Relaxed structures: Au6AgIn3

One point defect at a time was put into Au6AgIn3: In vacancy (next to 1 Ag and 8 Au); Au-on-In antisite (next to 1 Ag and 8 Au); Ag-on-In antisite (next to 7 Au and 1 In). The perfect cell has 40 atoms. Its lattice was held, and the atoms relaxed.

Au6AgIn3 (P21/m), relaxed in r2SCAN:
{"group": "P2_1/m", "cell": {"a": 8.514, "b": 4.642, "c": 10.505, "beta": 103.51}, "sites": [["Ag", "2e", 0.1277, 0.25, 0.0921], ["Au", "2e", 0.0304, 0.25, 0.8148], ["Au", "2e", 0.1795, 0.25, 0.5965], ["Au", "2e", 0.217, 0.75, 0.943], ["Au", "2e", 0.3121, 0.75, 0.2231], ["Au", "2e", 0.315, 0.25, 0.378], ["Au", "2e", 0.4876, 0.25, 0.1786], ["In", "2e", 0.0281, 0.75, 0.6637], ["In", "2e", 0.3471, 0.75, 0.5354], ["In", "2e", 0.3783, 0.25, 0.8875]]}

A neutral In vacancy (next to 1 Ag and 8 Au) in Au6AgIn3 (P21/m), 40-atom cell, relaxed in PBEsol:
39
Lattice="0 -9.2583 0 8.3955 -4.6292 -0.193 -2.2043 4.6292 10.1128" pbc="T T T"
Au 6.396 -10.416 0.383
Au 6.372 -5.786 0.496
In 4.818 -8.148 0.751
In 4.818 -3.425 0.751
Ag 0.853 -5.786 0.853
Ag 0.829 -1.157 0.968
Au 7.635 -12.701 1.652
Au 7.635 -8.13 1.652
Au 3.736 -5.786 1.706
Au 3.713 -10.416 1.757
Au 2.093 -8.079 2.175
Au 2.093 -3.494 2.175
In 7.366 -5.786 3.204
In 7.462 -10.416 3.277
Au 1.784 -1.157 3.719
Au 1.803 -5.786 3.755
Au 6.048 -8.121 3.987
Au 6.048 -3.452 3.987
In 4.49 -5.786 4.633
In 4.468 -1.157 4.596
In 1.78 -8.101 5.227
In 1.78 -3.472 5.227
Au 0.191 -1.157 5.992
Au 4.442 -8.145 6.239
Au 4.442 -3.428 6.239
Au 0.864 -5.786 6.689
In -1.05 -3.585 6.739
In -1.05 1.27 6.739
Au 3.978 -5.786 7.68
Au 3.964 -1.157 7.813
Au 2.288 -3.602 8.052
Au 2.288 1.287 8.052
Au -1.617 -1.157 8.161
Au -1.551 3.472 8.326
In 1.18 -1.157 8.813
Ag 5.321 -8.094 8.993
Ag 5.321 -3.479 8.993
Au -0.168 -3.582 9.499
Au -0.168 1.268 9.499

A neutral Au-on-In antisite (next to 1 Ag and 8 Au) in Au6AgIn3 (P21/m), 40-atom cell, relaxed in PBEsol:
40
Lattice="0 -9.2583 0 8.3955 -4.6292 -0.193 -2.2043 4.6292 10.1128" pbc="T T T"
Au 6.505 -10.416 0.397
Au 6.468 -5.786 0.453
In 4.958 -8.131 0.908
Ag 0.929 -5.786 0.913
In 4.958 -3.442 0.908
Ag 0.895 -1.157 0.92
Au 7.76 -12.696 1.679
Au 3.72 -10.416 1.714
Au 7.76 -8.135 1.679
Au 3.785 -5.786 1.731
Au 2.184 -8.093 2.198
Au 2.184 -3.48 2.198
In 7.386 -5.786 3.204
In 7.456 -10.416 3.33
Au 1.83 -5.786 3.747
Au 1.778 -1.157 3.722
Au 5.983 -8.1 3.889
Au 5.983 -3.473 3.889
In 4.461 -1.157 4.549
In 4.475 -5.786 4.657
In 1.774 -8.118 5.293
In 1.774 -3.455 5.293
Au 0.21 -1.157 6.028
Au 4.425 -8.137 6.197
Au 0.406 -5.786 6.186
Au 4.425 -3.436 6.197
In -1.158 -3.5 6.7
In -1.158 1.186 6.7
Au 3.951 -5.786 7.694
Au 3.952 -1.157 7.753
Au 2.399 -3.486 8.159
Au -1.634 -1.157 8.226
Au 2.399 1.172 8.159
Au -1.636 3.472 8.246
In 1.167 -1.157 8.913
Ag 5.259 -8.106 8.996
Au 1.17 -5.786 8.983
Ag 5.259 -3.467 8.996
Au -0.31 -3.482 9.494
Au -0.31 1.168 9.494

A neutral Au-on-In antisite (next to 1 Ag and 8 Au) in Au6AgIn3 (P21/m), 40-atom cell, relaxed in r2SCAN:
40
Lattice="0 -9.2837 0 8.5118 -4.6418 -0.1893 -2.2268 4.6418 10.2666" pbc="T T T"
Au 6.514 -10.444 0.404
Au 6.49 -5.802 0.513
In 4.962 -8.154 0.936
Ag 0.864 -5.802 0.913
In 4.962 -3.45 0.936
Ag 0.839 -1.16 0.925
Au 7.769 -12.726 1.719
Au 3.707 -10.444 1.741
Au 7.769 -8.162 1.719
Au 3.757 -5.802 1.731
Au 2.12 -8.115 2.222
Au 2.12 -3.49 2.222
In 7.507 -5.802 3.257
In 7.581 -10.444 3.367
Au 1.876 -5.802 3.829
Au 1.81 -1.16 3.804
Au 6.11 -8.121 4.014
Au 6.11 -3.483 4.014
In 4.533 -1.16 4.56
In 4.544 -5.802 4.695
In 1.795 -8.137 5.422
In 1.795 -3.467 5.422
Au 0.195 -1.16 6.082
Au 0.347 -5.802 6.211
Au 4.475 -8.176 6.269
Au 4.475 -3.429 6.269
In -1.188 -3.506 6.823
In -1.188 1.185 6.823
Au 4.129 -5.802 7.804
Au 4.117 -1.16 7.921
Au 2.53 -3.498 8.305
Au 2.53 1.177 8.305
Au -1.551 -1.16 8.355
Au -1.573 3.481 8.377
In 1.253 -1.16 8.992
Au 1.242 -5.802 9.072
Ag 5.417 -8.122 9.162
Ag 5.417 -3.483 9.162
Au -0.231 -3.486 9.628
Au -0.231 1.166 9.628

A neutral Ag-on-In antisite (next to 7 Au and 1 In) in Au6AgIn3 (P21/m), 40-atom cell, relaxed in PBEsol:
40
Lattice="0 -9.2583 0 8.3955 -4.6292 -0.193 -2.2043 4.6292 10.1128" pbc="T T T"
Au 6.642 -10.416 0.359
Au 6.513 -5.786 0.427
Ag 0.927 -1.157 0.911
In 5.053 -8.146 0.97
Ag 1.035 -5.786 0.963
In 5.053 -3.426 0.97
Au 7.852 -12.753 1.694
Au 3.73 -10.416 1.701
Au 7.852 -8.078 1.694
Au 3.896 -5.786 1.826
Au 2.27 -8.076 2.232
Au 2.27 -3.496 2.232
In 7.453 -10.416 3.209
In 7.243 -5.786 3.28
Au 1.682 -1.157 3.696
Au 5.906 -8.167 3.844
Au 1.88 -5.786 3.786
Au 5.906 -3.406 3.844
In 4.363 -1.157 4.574
Ag 4.587 -5.786 4.66
In 1.74 -8.1 5.293
In 1.74 -3.473 5.293
Au 0.219 -5.786 6.042
Au 0.24 -1.157 6.074
Au 4.374 -8.121 6.171
Au 4.374 -3.452 6.171
In -1.237 -3.455 6.661
In -1.237 1.14 6.661
Au 3.964 -5.786 7.659
Au 3.927 -1.157 7.723
Au 2.398 -3.47 8.185
Au 2.398 1.155 8.185
Au -1.648 3.472 8.21
Au -1.633 -1.157 8.261
In 1.156 -5.786 8.915
Ag 5.237 -8.12 8.981
Ag 5.237 -3.453 8.981
In 1.167 -1.157 9.032
Au -0.353 -3.485 9.513
Au -0.353 1.17 9.513

A neutral Ag-on-In antisite (next to 7 Au and 1 In) in Au6AgIn3 (P21/m), 40-atom cell, relaxed in r2SCAN:
40
Lattice="0 -9.2837 0 8.5118 -4.6418 -0.1893 -2.2268 4.6418 10.2666" pbc="T T T"
Au 6.629 -10.444 0.409
Au 6.538 -5.802 0.483
Ag 0.951 -5.802 0.927
Ag 0.872 -1.16 0.907
In 5.065 -8.158 1.046
In 5.065 -3.446 1.046
Au 7.871 -12.787 1.743
Au 3.709 -10.444 1.695
Au 7.871 -8.101 1.743
Au 3.836 -5.802 1.8
Au 2.197 -8.099 2.24
Au 2.197 -3.505 2.24
In 7.565 -10.444 3.259
In 7.378 -5.802 3.341
Au 1.888 -5.802 3.838
Au 1.75 -1.16 3.773
Au 6.031 -8.185 3.969
Au 6.031 -3.42 3.969
In 4.445 -1.16 4.596
Ag 4.625 -5.802 4.689
In 1.785 -8.115 5.407
In 1.785 -3.49 5.407
Au 0.214 -5.802 6.097
Au 0.228 -1.16 6.102
Au 4.442 -8.161 6.264
Au 4.442 -3.444 6.264
In -1.248 -3.469 6.769
In -1.248 1.148 6.769
Au 4.13 -5.802 7.8
Au 4.081 -1.16 7.905
Au 2.517 -3.486 8.335
Au 2.517 1.165 8.335
Au -1.587 3.481 8.329
Au -1.556 -1.16 8.353
In 1.227 -5.802 9.01
In 1.238 -1.16 9.11
Ag 5.388 -8.129 9.16
Ag 5.388 -3.475 9.16
Au -0.279 -3.493 9.63
Au -0.279 1.172 9.63
